Relaxed structures: SnSi7

In SnSi7, every Sn atom was replaced by C, Ge or Pb. Each began in the structure of SnSi7, and the atoms and the lattice relaxed within its symmetry.

SnSi7 (Cm), relaxed in r2SCAN0:
{"group": "Cm", "cell": {"a": 13.033, "b": 3.925, "c": 6.818, "beta": 99.91}, "sites": [["Si", "2a", 0.06, 0, 0.6806], ["Si", "2a", 0.0649, 0.5, 0.1937], ["Si", "2a", 0.1121, 0.5, 0.8708], ["Si", "2a", 0.1284, 0, 0.3755], ["Si", "2a", 0.313, 0, 0.4378], ["Si", "2a", 0.3771, 0.5, 0.607], ["Si", "2a", 0.3827, 0, 0.1475], ["Sn", "2a", 0.3118, 0.5, 0.937]]}

CSi7 (Cm), relaxed in HSE06:
{"group": "Cm", "cell": {"a": 12.133, "b": 3.634, "c": 6.353, "beta": 100.02}, "sites": [["C", "2a", 0.3128, 0.5, 0.935], ["Si", "2a", 0.0591, 0.5, 0.1668], ["Si", "2a", 0.0656, 0, 0.7034], ["Si", "2a", 0.1158, 0, 0.3738], ["Si", "2a", 0.1526, 0.5, 0.8806], ["Si", "2a", 0.311, 0, 0.4393], ["Si", "2a", 0.3637, 0, 0.0853], ["Si", "2a", 0.3693, 0.5, 0.6658]]}

GeSi7 (Cm), relaxed in r2SCAN0:
{"group": "Cm", "cell": {"a": 12.779, "b": 3.853, "c": 6.674, "beta": 100.03}, "sites": [["Ge", "2a", 0.3124, 0.5, 0.9375], ["Si", "2a", 0.0621, 0, 0.6863], ["Si", "2a", 0.0629, 0.5, 0.1887], ["Si", "2a", 0.1225, 0.5, 0.8743], ["Si", "2a", 0.1256, 0, 0.3751], ["Si", "2a", 0.3126, 0, 0.4375], ["Si", "2a", 0.3755, 0.5, 0.6214], ["Si", "2a", 0.3764, 0, 0.1292]]}

PbSi7 (Cm), relaxed in r2SCAN:
{"group": "Cm", "cell": {"a": 13.165, "b": 3.96, "c": 6.891, "beta": 99.79}, "sites": [["Pb", "2a", 0.3115, 0.5, 0.9363], ["Si", "2a", 0.0592, 0, 0.679], ["Si", "2a", 0.0656, 0.5, 0.1954], ["Si", "2a", 0.1081, 0.5, 0.8697], ["Si", "2a", 0.1294, 0, 0.3758], ["Si", "2a", 0.3131, 0, 0.438], ["Si", "2a", 0.3779, 0.5, 0.6013], ["Si", "2a", 0.3852, 0, 0.1545]]}

PbSi7 (Cm), relaxed in PBEsol:
{"group": "Cm", "cell": {"a": 13.138, "b": 3.946, "c": 6.875, "beta": 99.77}, "sites": [["Pb", "2a", 0.3113, 0.5, 0.9357], ["Si", "2a", 0.0594, 0, 0.6785], ["Si", "2a", 0.0659, 0.5, 0.1956], ["Si", "2a", 0.1077, 0.5, 0.8696], ["Si", "2a", 0.1294, 0, 0.3758], ["Si", "2a", 0.3127, 0, 0.4384], ["Si", "2a", 0.3781, 0.5, 0.6008], ["Si", "2a", 0.3855, 0, 0.1556]]}

PbSi7 (Cm), relaxed in HSE06:
{"group": "Cm", "cell": {"a": 13.144, "b": 3.956, "c": 6.879, "beta": 99.81}, "sites": [["Pb", "2a", 0.3115, 0.5, 0.9364], ["Si", "2a", 0.0593, 0, 0.6791], ["Si", "2a", 0.0656, 0.5, 0.1953], ["Si", "2a", 0.1085, 0.5, 0.8698], ["Si", "2a", 0.1293, 0, 0.3757], ["Si", "2a", 0.313, 0, 0.4381], ["Si", "2a", 0.3778, 0.5, 0.6019], ["Si", "2a", 0.3849, 0, 0.1537]]}

GeSi7 (Cm), held on the lattice of SnSi7, relaxed in HSE06:
{"group": "Cm", "cell": {"a": 13.071, "b": 3.938, "c": 6.836, "beta": 99.92}, "sites": [["Ge", "2a", 0.3125, 0.5, 0.9376], ["Si", "2a", 0.062, 0, 0.686], ["Si", "2a", 0.0629, 0.5, 0.1889], ["Si", "2a", 0.1221, 0.5, 0.8742], ["Si", "2a", 0.1257, 0, 0.3751], ["Si", "2a", 0.3127, 0, 0.4374], ["Si", "2a", 0.3756, 0.5, 0.6208], ["Si", "2a", 0.3766, 0, 0.1299]]}
